Relaxed structures: In3GaTeS3

One point defect at a time was put into In3GaTeS3: In-on-Ga antisite; In vacancy (next to 1 Ga, 1 S and 4 Te); S-on-Te antisite. The perfect cell has 32 atoms. Its lattice was held, and the atoms relaxed.

In3GaTeS3 (Pm), relaxed in r2SCAN+rVV10:
{"group": "Pm", "cell": {"a": 4.647, "b": 3.987, "c": 10.741, "beta": 90.63}, "sites": [["Ga", "1b", 0.3644, 0.5, 0.6321], ["In", "1a", 0.1433, 0, 0.1059], ["In", "1a", 0.8819, 0, 0.873], ["In", "1b", 0.5354, 0.5, 0.3933], ["S", "1a", 0.0745, 0, 0.6558], ["S", "1b", 0.4775, 0.5, 0.1505], ["S", "1b", 0.5464, 0.5, 0.8342], ["Te", "1a", 0.9766, 0, 0.3553]]}

A neutral In-on-Ga antisite in In3GaTeS3 (Pm), 32-atom cell, relaxed in r2SCAN:
32
Lattice="9.7949 0 -0.0737 4.8975 -8.0063 -0.0368 -4.8272 0 -10.6444" pbc="T T T"
In 5.54 -3.968 -9.368
In 5.552 -0.004 -9.373
In 0.655 -4 -9.336
In 0.642 -0.035 -9.331
S 2.19 -6.005 -8.997
S 7.02 -6.005 -8.901
S -2.689 -1.992 -8.869
S 2.209 -2.012 -8.906
S 9.377 -7.969 -7.132
S -0.418 -4.04 -7.058
S 4.55 -3.867 -7.07
S -0.347 -0.136 -7.033
Ga 8.034 -6.005 -6.811
Ga 3.168 -1.959 -6.781
In 3.114 -6.005 -6.66
Ga -1.73 -2.045 -6.745
In 7.144 -6.005 -4.259
In 7.138 -2.01 -4.271
In 2.24 -1.993 -4.234
In 2.16 -6.005 -4.031
Te 10.005 -3.973 -3.863
Te 5.133 -8.004 -3.831
Te 5.133 -4.006 -3.831
Te 5.107 -0.031 -3.826
S 7.61 -6.005 -1.711
S 2.685 -2.011 -1.664
S 7.583 -1.993 -1.7
S 12.502 -6.005 -1.629
In 4.252 -3.976 -1.181
In 9.118 -3.988 -1.211
In 4.221 -0.015 -1.174
In 9.15 -0.027 -1.218

A neutral In-on-Ga antisite in In3GaTeS3 (Pm), 32-atom cell, relaxed in PBEsol:
32
Lattice="9.1534 0 -0.0719 4.5767 -7.9556 -0.0359 -4.5132 0 -10.6685" pbc="T T T"
In 0.613 -3.97 -9.363
In 5.17 -3.948 -9.387
In 0.593 -0.03 -9.351
In 5.19 -0.008 -9.399
S 2.192 -5.967 -9.122
S 6.711 -5.967 -9.011
S -2.37 -1.985 -8.964
S 2.207 -1.992 -9
S 8.929 -7.915 -7.067
S -0.224 -4.018 -6.995
S 4.403 -3.857 -7.007
S -0.173 -0.121 -6.971
Ga 7.529 -5.967 -6.846
Ga -1.593 -2.031 -6.772
Ga 2.983 -1.947 -6.808
In 2.875 -5.967 -6.721
In 6.73 -5.967 -4.279
In 6.728 -1.985 -4.281
In 2.152 -1.993 -4.245
In 2.11 -5.967 -4.046
Te 4.656 -3.973 -3.854
Te 9.223 -3.962 -3.886
Te 0.08 -0.004 -3.818
Te 4.646 -0.016 -3.85
S 6.917 -5.967 -1.682
S 6.899 -1.986 -1.661
S 11.5 -5.967 -1.586
S 2.322 -1.992 -1.626
In 8.461 -3.969 -1.196
In 3.91 -3.946 -1.163
In 3.884 -0.009 -1.16
In 8.487 -0.032 -1.199

A neutral In vacancy (next to 1 Ga, 1 S and 4 Te) in In3GaTeS3 (Pm), 32-atom cell, relaxed in r2SCAN:
31
Lattice="9.7949 0 -0.0737 4.8975 -8.0063 -0.0368 -4.8272 0 -10.6444" pbc="T T T"
In 5.663 -8.001 -9.451
In 5.663 -4.008 -9.451
In 0.487 -3.868 -9.298
In 5.385 -0.135 -9.335
S 1.941 -6.005 -8.984
S 7.147 -6.005 -8.865
S -2.707 -1.991 -8.799
S 2.191 -2.012 -8.835
Ga 3.506 -6.005 -7.473
S 4.507 -7.964 -7.12
S 4.507 -4.045 -7.12
S -0.454 -3.964 -6.969
S 4.443 -0.039 -7.006
Ga 8.018 -6.005 -6.717
Ga 3.069 -1.968 -6.678
Ga 7.966 -2.035 -6.715
In 7.094 -6.005 -4.193
In 7.121 -1.836 -4.152
In 2.224 -2.167 -4.115
Te 10.127 -7.715 -3.838
Te 10.127 -4.294 -3.838
Te 5.146 -3.921 -3.819
Te 0.248 -0.082 -3.782
S 7.543 -6.005 -1.639
S 12.486 -6.005 -1.607
S 2.719 -2.01 -1.597
S 7.616 -1.993 -1.634
In 9.132 -7.994 -1.259
In 13.979 -7.932 -1.25
In 9.132 -4.016 -1.259
In 4.184 -4.077 -1.177

A neutral In vacancy (next to 1 Ga, 1 S and 4 Te) in In3GaTeS3 (Pm), 32-atom cell, relaxed in PBEsol:
31
Lattice="9.1534 0 -0.0719 4.5767 -7.9556 -0.0359 -4.5132 0 -10.6685" pbc="T T T"
In 5.283 -3.96 -9.462
In 5.039 -0.095 -9.382
In 0.707 -0.018 -9.426
In 0.462 -3.883 -9.346
S 2.028 -5.967 -9.155
S 6.806 -5.967 -8.964
S 2.201 -2.017 -8.967
S -2.375 -1.961 -8.931
Ga 3.395 -5.967 -7.441
S 4.376 -7.94 -7.034
S 4.376 -3.994 -7.034
S 4.33 -0.026 -6.973
S -0.246 -3.952 -6.937
Ga 7.555 -5.967 -6.777
Ga 7.429 -2.029 -6.767
Ga 2.852 -1.949 -6.731
In 6.81 -5.967 -4.208
In 6.831 -2.08 -4.133
In 2.255 -1.898 -4.097
Te 9.287 -7.9 -3.872
Te 9.287 -4.034 -3.872
Te 4.634 -7.93 -3.843
Te 4.634 -4.003 -3.843
S 6.895 -5.967 -1.625
S 11.356 -5.967 -1.582
S 2.301 -2.005 -1.512
S 6.878 -1.973 -1.548
In 12.934 -7.865 -1.244
In 3.78 -4.068 -1.172
In 8.464 -3.965 -1.215
In 3.887 -0.013 -1.179

A neutral S-on-Te antisite in In3GaTeS3 (Pm), 32-atom cell, relaxed in r2SCAN:
32
Lattice="9.7949 0 -0.0737 4.8975 -8.0063 -0.0368 -4.8272 0 -10.6444" pbc="T T T"
In 0.642 0 -9.373
In 0.605 -3.991 -9.289
In 5.503 -4.015 -9.326
In 5.504 0 -9.324
S 2.126 -5.999 -8.863
S 7.055 -6.006 -8.89
S 2.157 -2 -8.853
S -2.771 -2.008 -8.826
S 4.405 -4.024 -7.064
S -0.468 0 -7.092
S -0.492 -3.982 -7.028
S 4.473 0 -7.021
Ga 8.038 -6.02 -6.78
Ga 3.091 -6.038 -6.737
Ga -1.807 -1.968 -6.701
Ga 3.141 -1.987 -6.743
In 7.114 -5.977 -4.26
In 2.142 -6.123 -4.183
In 2.217 -2.029 -4.223
In 7.04 -1.883 -4.22
Te 10.044 -4.033 -3.877
Te 5.146 -3.973 -3.84
Te 0.237 0 -3.797
S 5.378 0 -3.743
S 7.73 -6.069 -1.762
S 12.512 -6.004 -1.72
S 7.615 -2.003 -1.684
S 2.832 -1.937 -1.726
In 4.471 0 -1.373
In 4.264 -3.998 -1.186
In 9.161 -4.008 -1.222
In 9.149 0 -1.206

A neutral S-on-Te antisite in In3GaTeS3 (Pm), 32-atom cell, relaxed in PBEsol:
32
Lattice="9.1534 0 -0.0719 4.5767 -7.9556 -0.0359 -4.5132 0 -10.6685" pbc="T T T"
In 5.153 -3.979 -9.36
In 0.575 0 -9.376
In 5.183 0 -9.378
In 0.577 -3.977 -9.324
S 2.161 -5.96 -8.963
S 6.731 -5.97 -8.983
S -2.416 -1.995 -8.927
S 2.154 -1.985 -8.947
S -0.295 -3.967 -6.968
S 4.282 -3.989 -7.004
S -0.277 0 -6.998
S 4.362 0 -7
Ga 2.907 -5.993 -6.75
Ga 7.558 -5.994 -6.814
Ga 2.981 -1.961 -6.778
Ga -1.67 -1.962 -6.714
In 6.731 -5.963 -4.269
In 1.973 -6.09 -4.202
In 2.154 -1.993 -4.233
In 6.55 -1.866 -4.238
Te 4.668 -3.995 -3.87
Te 9.245 -3.96 -3.906
Te 0.084 0 -3.82
S 4.807 0 -3.798
S 7.051 -6.032 -1.714
S 11.489 -5.977 -1.685
S 2.474 -1.924 -1.678
S 6.913 -1.979 -1.649
In 4.145 0 -1.345
In 3.924 -3.979 -1.177
In 8.501 -3.976 -1.213
In 8.489 0 -1.197

A neutral S-on-Te antisite in In3GaTeS3 (Pm), 32-atom cell, relaxed in r2SCAN+rVV10:
32
Lattice="9.2941 0 -0.0592 4.647 -7.9732 -0.0296 -4.5966 0 -10.7113" pbc="T T T"
In 0.576 -3.982 -9.36
In 5.223 -3.992 -9.389
In 0.583 0 -9.421
In 5.243 0 -9.401
S 2.136 -5.974 -8.961
S 6.786 -5.984 -8.974
S -2.511 -2 -8.932
S 2.139 -1.989 -8.945
S 4.295 -4 -7.056
S -0.334 0 -7.066
S -0.352 -3.973 -7.026
S 4.367 0 -7.038
Ga 2.943 -6.007 -6.771
Ga 7.653 -6.003 -6.819
Ga 3.005 -1.97 -6.79
Ga -1.704 -1.966 -6.742
In 6.797 -5.963 -4.28
In 2.15 -2.01 -4.25
In 2.005 -6.105 -4.22
In 6.652 -1.868 -4.25
Te 4.774 -3.983 -3.852
Te 9.421 -3.99 -3.882
Te 0.122 0 -3.814
S 4.937 0 -3.777
S 7.199 -6.042 -1.726
S 11.721 -5.989 -1.69
S 7.074 -1.984 -1.66
S 2.552 -1.931 -1.697
In 4.204 0 -1.342
In 3.992 -3.988 -1.169
In 8.64 -3.985 -1.199
In 8.634 0 -1.186
